Crystal record: In6Sb2Se3S (Amm2)

In6Sb2Se3S was modelled from In3SbSe2 (I4/mmm) by replacing 25% of the Se by S in an ordered pattern.

Method
r2SCAN: meta-GGA DFT (our DFT code), gave the structure
PBEsol: plane-wave DFT (our DFT code), relaxed for itself
PET-OMAD-S: machine-learned potential, relaxed for itself

Computing times, on virtual CPUs of a shared Intel Xeon server
Method | k-points | One run
r2SCAN (our DFT code) | 5×5×5 | 4.9 min on 1 CPU
PBEsol (our DFT code) | 5×5×5 | 2.8 min on 1 CPU
TM (VASP) | 5×5×5 | not given
PET-OMAD-S | n/a | under 1 s on 1 CPU
One run is the wall time to compute the 12-atom cell from scratch, at fixed geometry with those k-points, plus any analysis of its bands, orbitals and charges, which differs between methods.

The formation energy's elemental references include the S8 molecule. The density of states is a broadened average over interpolated bands, and can be 20% or more from the value at the Fermi level itself. The k-mesh alone can make changes of about 3% in the density of states, so its trend here is hardly resolved.

Structure
data_In6Sb2Se3S
_symmetry_space_group_name_H-M 'Amm2'
_symmetry_Int_Tables_number 38
_cell_length_a 5.963
_cell_length_b 5.96
_cell_length_c 17.431
_cell_angle_alpha 90
_cell_angle_beta 90
_cell_angle_gamma 90
loop_
_atom_site_label
_atom_site_fract_x
_atom_site_fract_y
_atom_site_fract_z
S1 0 0 0.827
Se1 0.5 0 0.3298
Se2 0.5 0 0.6725
Se3 0 0 0.1741
In1 0 0 0.9885
In2 0.5 0 0.5014
In3 0 0 0.6736
In4 0.5 0 0.1701
In5 0.5 0 0.8308
In6 0 0 0.331
Sb1 0 0 0.5009
Sb2 0.5 0 0.0003

Properties
Property | Method and value
Formation energy (eV/atom) | r2SCAN gives −0.429, PBEsol gives −0.322, PET-OMAD-S gives −0.323
Volume per atom (Å³) | r2SCAN gives 25.81, PBEsol gives 25.09, PET-OMAD-S gives 25.05
Density of states within 0.4 eV of E_F (states/eV per atom) | r2SCAN gives 0.30, PBEsol gives 0.33

It has no band gap in r2SCAN.

Stability
At 0 K, r2SCAN finds it unstable, with imaginary vibration at the zone centre (down to 55i cm⁻¹).